Relaxed structures: SrCa2YSe4

One point defect at a time was put into SrCa2YSe4: Sr-on-Ca antisite (site 2 of 2); Ca-on-Y antisite; Sr interstitial. The perfect cell has 32 atoms. Its lattice was held, and the atoms relaxed.

SrCa2YSe4 (P2/m), relaxed in r2SCAN+rVV10 (our DFT code):
{"group": "P2/m", "cell": {"a": 7.251, "b": 4.177, "c": 7.293, "beta": 109.35}, "sites": [["Ca", "1e", 0.5, 0.5, 0], ["Ca", "1g", 0.5, 0, 0.5], ["Se", "2m", 0.2498, 0, 0.7408], ["Se", "2n", 0.2559, 0.5, 0.2629], ["Sr", "1a", 0, 0, 0], ["Y", "1f", 0, 0.5, 0.5]]}

SrCa2YSe4 (P2/m), relaxed in rev-vdW-DF2 (CP2K):
{"group": "P2/m", "cell": {"a": 7.284, "b": 4.195, "c": 7.323, "beta": 109.33}, "sites": [["Ca", "1e", 0.5, 0.5, 0], ["Ca", "1g", 0.5, 0, 0.5], ["Se", "2m", 0.2502, 0, 0.7408], ["Se", "2n", 0.2563, 0.5, 0.2632], ["Sr", "1a", 0, 0, 0], ["Y", "1f", 0, 0.5, 0.5]]}

A neutral Sr-on-Ca antisite (site 2 of 2) in SrCa2YSe4 (P2/m), 32-atom cell, relaxed in r2SCAN (our DFT code):
{"group": "C2/m", "cell": {"a": 14.563, "b": 16.777, "c": 8.447, "beta": 125.08}, "sites": [["Ca", "2d", 0, 0.5, 0.5], ["Ca", "4h", 0, 0.2504, 0.5], ["Ca", "8j", 0.2498, 0.3747, 0.9989], ["Se", "4i", 0.2457, 0.5, 0.7411], ["Se", "4i", 0.2496, 0.5, 0.2553], ["Se", "8j", 0.0037, 0.3756, 0.2644], ["Se", "8j", 0.004, 0.1283, 0.2574], ["Se", "8j", 0.2452, 0.2495, 0.7403], ["Sr", "2a", 0, 0, 0], ["Sr", "2b", 0, 0.5, 0], ["Sr", "2c", 0, 0, 0.5], ["Sr", "4g", 0, 0.2529, 0], ["Y", "8j", 0.2497, 0.3747, 0.5009]]}

A neutral Sr-on-Ca antisite (site 2 of 2) in SrCa2YSe4 (P2/m), 32-atom cell, relaxed in PBEsol (our DFT code):
{"group": "C2/m", "cell": {"a": 14.384, "b": 16.577, "c": 8.346, "beta": 125.08}, "sites": [["Ca", "2d", 0, 0.5, 0.5], ["Ca", "4h", 0, 0.2504, 0.5], ["Ca", "8j", 0.2499, 0.3747, 0.9991], ["Se", "4i", 0.2456, 0.5, 0.7409], ["Se", "4i", 0.2497, 0.5, 0.2556], ["Se", "8j", 0.0036, 0.3757, 0.2645], ["Se", "8j", 0.0039, 0.1283, 0.2573], ["Se", "8j", 0.2452, 0.2495, 0.7402], ["Sr", "2a", 0, 0, 0], ["Sr", "2b", 0, 0.5, 0], ["Sr", "2c", 0, 0, 0.5], ["Sr", "4g", 0, 0.253, 0], ["Y", "8j", 0.2497, 0.3747, 0.5008]]}

A neutral Sr-on-Ca antisite (site 2 of 2) in SrCa2YSe4 (P2/m), 32-atom cell, relaxed in rev-vdW-DF2 (CP2K):
{"group": "C2/m", "cell": {"a": 14.568, "b": 16.778, "c": 8.448, "beta": 125.12}, "sites": [["Ca", "2d", 0, 0.5, 0.5], ["Ca", "4h", 0, 0.2504, 0.5], ["Ca", "8j", 0.2498, 0.3747, 0.9989], ["Se", "4i", 0.2455, 0.5, 0.7414], ["Se", "4i", 0.2497, 0.5, 0.2549], ["Se", "8j", 0.0035, 0.3757, 0.2647], ["Se", "8j", 0.0037, 0.1284, 0.2572], ["Se", "8j", 0.245, 0.2495, 0.7406], ["Sr", "2a", 0, 0, 0], ["Sr", "2b", 0, 0.5, 0], ["Sr", "2c", 0, 0, 0.5], ["Sr", "4g", 0, 0.2531, 0], ["Y", "8j", 0.2498, 0.3747, 0.501]]}

A neutral Ca-on-Y antisite in SrCa2YSe4 (P2/m), 32-atom cell, relaxed in r2SCAN (our DFT code):
{"group": "C2/m", "cell": {"a": 14.563, "b": 16.777, "c": 8.447, "beta": 125.08}, "sites": [["Ca", "2a", 0, 0, 0], ["Ca", "2b", 0, 0.5, 0], ["Ca", "2c", 0, 0, 0.5], ["Ca", "4g", 0, 0.2512, 0], ["Ca", "8j", 0.2498, 0.1247, 0.5002], ["Se", "4i", 0.2465, 0.5, 0.7374], ["Se", "4i", 0.2492, 0.5, 0.2588], ["Se", "8j", 0.0044, 0.375, 0.2595], ["Se", "8j", 0.0046, 0.1274, 0.2575], ["Se", "8j", 0.2457, 0.2504, 0.7365], ["Sr", "8j", 0.2496, 0.1247, 0.999], ["Y", "2d", 0, 0.5, 0.5], ["Y", "4h", 0, 0.2524, 0.5]]}

A neutral Ca-on-Y antisite in SrCa2YSe4 (P2/m), 32-atom cell, relaxed in PBEsol (our DFT code):
{"group": "C2/m", "cell": {"a": 14.384, "b": 16.577, "c": 8.346, "beta": 125.08}, "sites": [["Ca", "2a", 0, 0, 0], ["Ca", "2b", 0, 0.5, 0], ["Ca", "2c", 0, 0, 0.5], ["Ca", "4g", 0, 0.2513, 0], ["Ca", "8j", 0.2498, 0.1247, 0.5002], ["Se", "4i", 0.2464, 0.5, 0.7372], ["Se", "4i", 0.2492, 0.5, 0.2588], ["Se", "8j", 0.0044, 0.3751, 0.2597], ["Se", "8j", 0.0046, 0.1274, 0.2575], ["Se", "8j", 0.2458, 0.2504, 0.7365], ["Sr", "8j", 0.2496, 0.1247, 0.9991], ["Y", "2d", 0, 0.5, 0.5], ["Y", "4h", 0, 0.2519, 0.5]]}

A neutral Ca-on-Y antisite in SrCa2YSe4 (P2/m), 32-atom cell, relaxed in rev-vdW-DF2 (CP2K):
{"group": "C2/m", "cell": {"a": 14.568, "b": 16.778, "c": 8.448, "beta": 125.12}, "sites": [["Ca", "2a", 0, 0, 0], ["Ca", "2b", 0, 0.5, 0], ["Ca", "2c", 0, 0, 0.5], ["Ca", "4g", 0, 0.2513, 0], ["Ca", "8j", 0.2499, 0.1248, 0.5001], ["Se", "4i", 0.2468, 0.5, 0.7373], ["Se", "4i", 0.2494, 0.5, 0.2593], ["Se", "8j", 0.0046, 0.3751, 0.259], ["Se", "8j", 0.0047, 0.1273, 0.2577], ["Se", "8j", 0.246, 0.2504, 0.7365], ["Sr", "8j", 0.2498, 0.1248, 0.9994], ["Y", "2d", 0, 0.5, 0.5], ["Y", "4h", 0, 0.2529, 0.5]]}

A neutral Sr interstitial in SrCa2YSe4 (P2/m), 32-atom cell, relaxed in r2SCAN (our DFT code):
33
Lattice="-4.8578 0 -6.9104 7.2816 8.3886 -0.0035 7.2816 -8.3886 -0.0035" pbc="T T T"
Sr 2.424 -4.13 -6.912
Ca -1.221 -2.054 -6.91
Sr 2.34 0.061 -6.887
Sr 9.625 0.065 -6.889
Sr 5.865 -1.713 -6.762
Sr 2.697 4.262 -6.788
Ca -1.45 1.773 -6.707
Se -0.001 -4.116 -5.165
Se 3.586 -6.23 -5.055
Se 3.639 2.068 -5.079
Se 3.636 6.447 -5.073
Se 7.268 -4.165 -5.003
Se 3.532 -2.028 -5.015
Se -0.068 -0.03 -5.049
Se 7.239 0.202 -5.024
Ca 4.853 4.26 -3.758
Y 8.461 -1.948 -3.468
Y 1.181 2.068 -3.458
Ca 4.836 -4.131 -3.444
Y 1.177 -2.08 -3.418
Ca 4.794 0.041 -3.395
Ca 12.078 0.087 -3.4
Y 8.482 2.246 -3.445
Se 9.613 -4.151 -1.903
Se 6.038 -6.228 -1.804
Se 2.489 -4.119 -1.788
Se 6.04 -2.035 -1.809
Se 2.377 -0.002 -1.76
Se 9.631 0.184 -1.814
Se 6.05 2.156 -1.829
Se 6.045 6.336 -1.824
Ca 4.743 4.22 -0.775
Ca 10.922 2.198 -0.006

A neutral Sr interstitial in SrCa2YSe4 (P2/m), 32-atom cell, relaxed in PBEsol (our DFT code):
33
Lattice="-4.7987 0 -6.8282 7.1918 8.2883 -0.0026 7.1918 -8.2883 -0.0026" pbc="T T T"
Ca -1.207 -2.031 -6.827
Sr 2.307 0.058 -6.803
Sr 9.502 0.068 -6.805
Sr 5.792 -1.688 -6.683
Sr 2.663 4.211 -6.709
Ca -1.431 1.746 -6.633
Se 0.002 -4.066 -5.109
Se 3.54 -6.156 -4.993
Se 3.487 -2.004 -4.955
Se -0.07 -0.039 -4.985
Se 7.147 0.206 -4.96
Se 3.593 2.037 -5.016
Se 3.589 6.377 -5.011
Se 7.191 -4.11 -4.928
Ca 4.795 4.209 -3.709
Ca 4.778 -4.08 -3.408
Y 1.161 -2.063 -3.377
Y 8.354 -1.908 -3.422
Ca 4.733 0.035 -3.352
Ca 11.927 0.091 -3.355
Y 1.166 2.028 -3.415
Y 8.378 2.228 -3.404
Se 9.489 -4.099 -1.896
Se 5.965 -6.149 -1.783
Se 2.465 -4.069 -1.767
Se 5.966 -2.015 -1.786
Se 9.508 0.19 -1.79
Se 5.974 2.124 -1.809
Se 5.968 6.263 -1.801
Se 2.343 -0.012 -1.741
Ca 4.677 4.168 -0.758
Sr 7.201 -4.08 -0.002
Ca 10.788 2.172 -0.005

A neutral Sr interstitial in SrCa2YSe4 (P2/m), 32-atom cell, relaxed in r2SCAN+rVV10 (our DFT code):
33
Lattice="-4.8377 0 -6.8785 7.251 8.3535 -0.0031 7.251 -8.3535 -0.0031" pbc="T T T"
Sr 2.413 -4.113 -6.879
Ca -1.218 -2.043 -6.878
Sr 2.331 0.059 -6.855
Sr 9.584 0.066 -6.856
Sr 2.678 4.244 -6.756
Sr 5.843 -1.714 -6.735
Ca -1.438 1.781 -6.687
Se -0.006 -4.099 -5.143
Se 3.626 2.057 -5.057
Se 3.624 6.421 -5.051
Se 3.572 -6.203 -5.033
Se 7.235 -4.15 -4.973
Se 3.518 -2.021 -4.992
Se -0.069 -0.028 -5.03
Se 7.207 0.2 -5.001
Ca 4.828 4.241 -3.732
Y 8.427 -1.942 -3.452
Ca 4.813 -4.114 -3.427
Y 1.17 -2.073 -3.403
Ca 4.775 0.037 -3.38
Ca 12.027 0.09 -3.386
Y 1.177 2.058 -3.442
Y 8.444 2.239 -3.428
Se 9.574 -4.138 -1.89
Se 6.01 -6.202 -1.794
Se 2.479 -4.101 -1.776
Se 6.012 -2.028 -1.799
Se 2.369 -0.003 -1.752
Se 9.592 0.183 -1.805
Se 6.021 2.141 -1.82
Se 6.021 6.317 -1.819
Ca 4.729 4.208 -0.768
Ca 10.874 2.186 -0.005

A neutral Sr interstitial in SrCa2YSe4 (P2/m), 32-atom cell, relaxed in rev-vdW-DF2 (CP2K):
33
Lattice="-4.8612 0 -6.9088 7.2839 8.3891 -0.0015 7.2839 -8.3891 -0.0015" pbc="T T T"
Ca -1.226 -2.06 -6.906
Sr 2.331 0.055 -6.881
Sr 9.62 0.07 -6.885
Sr 5.863 -1.677 -6.751
Sr 2.714 4.261 -6.787
Ca -1.451 1.731 -6.694
Se 0.008 -4.113 -5.177
Se 3.639 2.054 -5.073
Se 3.635 6.461 -5.066
Se 3.589 -6.229 -5.049
Se 7.285 -4.162 -4.987
Se 3.533 -2.031 -5.008
Se -0.073 -0.055 -5.035
Se 7.236 0.227 -5.012
Ca 4.864 4.259 -3.772
Ca 4.841 -4.131 -3.45
Y 8.458 -1.916 -3.467
Y 1.181 2.039 -3.459
Y 1.176 -2.092 -3.409
Ca 4.791 0.035 -3.387
Ca 12.079 0.091 -3.386
Y 8.486 2.265 -3.439
Se 2.324 4.247 -1.938
Se 6.039 -6.223 -1.805
Se 2.509 -4.117 -1.788
Se 6.039 -2.04 -1.809
Se 2.377 -0.017 -1.759
Se 9.63 0.204 -1.811
Se 6.046 2.155 -1.83
Se 6.033 6.327 -1.818
Ca 4.711 4.207 -0.764
Sr 7.3 -4.13 -0.005
Ca 10.924 2.206 -0.002
